CaY4Rh5 (P4/mmm)

The starting structure is a calculated one from the Alexandria database (agm003640472).

The geometry is from r2SCAN (our DFT code, 500 eV cutoff) under symmetry constraints. Single-point runs followed with the hybrid HSE06 (our DFT code). Values from PBEsol (our DFT code) and the machine-learned potential SevenNet-0 follow a separate relaxation.

Computing times, on virtual CPUs of a shared AMD EPYC server
Method | k-points | One run
r2SCAN (our DFT code) | 10×10×2 | 67 s on 1 CPU
r2SCAN (GPAW) | 10×10×2 | not given
PBEsol (our DFT code) | 10×10×2 | 37 s on 1 CPU
MS-B86bl (VASP) | 10×10×2 | not given
r2SCAN (our DFT code, second run) | 10×10×2 | 40 s on 1 CPU
N12-SX (VASP) | 10×10×2 | not given
HSE06 (our DFT code) | 10×10×2 | 59 s on 8 CPUs
SevenNet-0 | n/a | under 1 s on 1 CPU
One run is the wall time to compute the 10-atom cell from scratch, at fixed geometry with those k-points, plus any analysis of its bands, orbitals and charges, which differs between methods. N12-SX (VASP) takes its exact exchange from every second k-point along each axis.

HSE06 tends to make a metal's bands too wide and its moments too large, so a GGA is often nearer to measurement. The density of states is a broadened average over interpolated bands, and can be 20% or more from the value at the Fermi level itself.

The crystal is tetragonal (P4/mmm). Its primitive cell in extended XYZ format, in Å:
10
Lattice="3.4229 0 0 0 3.4229 0 0 0 16.9918" pbc="T T T"
Ca 0 0 0
Y 0 0 3.392
Y 0 0 13.6
Y 0 0 6.795
Y 0 0 10.197
Rh 1.711 1.711 8.496
Rh 1.711 1.711 1.838
Rh 1.711 1.711 15.154
Rh 1.711 1.711 5.131
Rh 1.711 1.711 11.861

Formation energy (eV/atom): r2SCAN gives −0.796, PBEsol gives −0.708, SevenNet-0 gives −0.777
Volume per atom (Å³): r2SCAN gives 19.91, PBEsol gives 19.34, SevenNet-0 gives 20.45
Bulk modulus (GPa): PBEsol gives 107, SevenNet-0 gives 87
Density of states at E_F (states/eV per atom): r2SCAN gives 0.42, HSE06 gives 0.32, PBEsol gives 0.44
Shear modulus (GPa): PBEsol gives 38, SevenNet-0 gives 29
Debye temperature from elasticity (K): PBEsol gives 274, SevenNet-0 gives 242
Highest phonon at Γ (cm⁻¹): PBEsol gives 247, SevenNet-0 gives 221

It has no band gap in r2SCAN. It has none in N12-SX or HSE06 either.

At 0 K, PBEsol finds no imaginary vibration at the zone centre.